Relaxed structures: TiSiC2

Films of TiSiC2 with (11-20) faces were cut to different thicknesses. Each has the bulk's composition, and bare surfaces. Indices refer to the conventional cell of the ordered crystal (P63mc). The in-plane lattice was held at the bulk's, and all atoms relaxed.

The (11-20) surface of TiSiC2 (P63mc), 4.9 Å film, relaxed in PBE (VASP):
24
Lattice="10.4203 0 0 0 5.6071 0 0 0 16.2369" pbc="T T F"
C 7.768 0.913 6.425
Ti 3.186 2.809 6.416
Ti 8.396 2.798 6.416
C 2.558 4.694 6.425
C 5.173 2.716 6.601
C 10.384 2.891 6.601
Si 6.018 1.116 6.806
Si 0.808 4.491 6.806
Ti 3.205 0.02 8.118
C 0.126 0.08 8.118
Si 0.622 1.937 8.118
C 2.525 1.935 8.118
Si 5.832 3.67 8.118
C 7.735 3.672 8.118
C 5.336 5.527 8.118
Ti 8.415 5.587 8.118
Si 6.018 1.116 9.431
Si 0.808 4.491 9.431
C 5.173 2.716 9.636
C 10.384 2.891 9.636
C 7.768 0.913 9.812
Ti 3.186 2.809 9.821
Ti 8.396 2.798 9.821
C 2.558 4.694 9.812

The (11-20) surface of TiSiC2 (P63mc), 6.5 Å film, relaxed in PBE (VASP):
32
Lattice="10.4203 0 0 0 5.6071 0 0 0 17.8554" pbc="T T F"
C 7.752 0.965 6.446
Ti 3.193 2.788 6.391
Ti 8.403 2.819 6.391
C 2.542 4.642 6.446
C 5.164 2.747 6.648
C 10.374 2.86 6.648
Si 6.018 1.163 6.906
Si 0.808 4.445 6.906
C 2.538 1.873 8.04
C 7.748 3.734 8.04
C 0.119 0.019 8.15
Ti 8.415 0.019 8.092
Si 0.647 1.859 8.057
Si 5.857 3.748 8.057
Ti 3.205 5.588 8.092
C 5.329 5.588 8.15
C 0.119 2.822 9.706
C 5.329 2.785 9.706
Si 5.857 0.944 9.798
C 7.748 0.931 9.815
Ti 3.205 2.785 9.764
Ti 8.415 2.822 9.764
Si 0.647 4.663 9.798
C 2.538 4.676 9.815
Si 0.808 1.641 10.949
Si 6.018 3.966 10.949
C 10.374 0.057 11.207
C 5.164 5.551 11.207
C 2.542 1.838 11.409
C 7.752 3.769 11.409
Ti 8.403 0.015 11.464
Ti 3.193 5.592 11.464

The (11-20) surface of TiSiC2 (P63mc), 8.1 Å film, relaxed in PBE (VASP):
40
Lattice="10.4203 0 0 0 5.6071 0 0 0 19.4738" pbc="T T F"
C 7.724 0.977 6.399
Ti 3.198 2.782 6.378
Ti 8.408 2.825 6.378
C 2.514 4.631 6.399
C 5.146 2.768 6.685
C 10.356 2.839 6.685
Si 6.006 1.18 6.9
Si 0.796 4.427 6.9
Ti 8.419 0.023 8.037
C 2.539 1.864 8.035
C 7.749 3.743 8.035
Ti 3.209 5.584 8.037
Si 0.65 1.859 8.12
Si 5.86 3.748 8.12
C 0.119 0.01 8.16
C 5.329 5.597 8.16
C 7.781 0.933 9.737
Si 5.886 0.963 9.737
C 0.139 2.781 9.737
Ti 3.203 2.766 9.737
C 5.349 2.826 9.737
Ti 8.413 2.841 9.737
Si 0.676 4.644 9.737
C 2.571 4.674 9.737
C 0.119 0.01 11.313
C 5.329 5.597 11.313
Ti 8.419 0.023 11.436
Si 0.65 1.859 11.354
C 2.539 1.864 11.439
Si 5.86 3.748 11.354
C 7.749 3.743 11.439
Ti 3.209 5.584 11.436
Si 6.006 1.18 12.574
Si 0.796 4.427 12.574
C 5.146 2.768 12.789
C 10.356 2.839 12.789
C 7.724 0.977 13.075
Ti 3.198 2.782 13.096
Ti 8.408 2.825 13.096
C 2.514 4.631 13.075
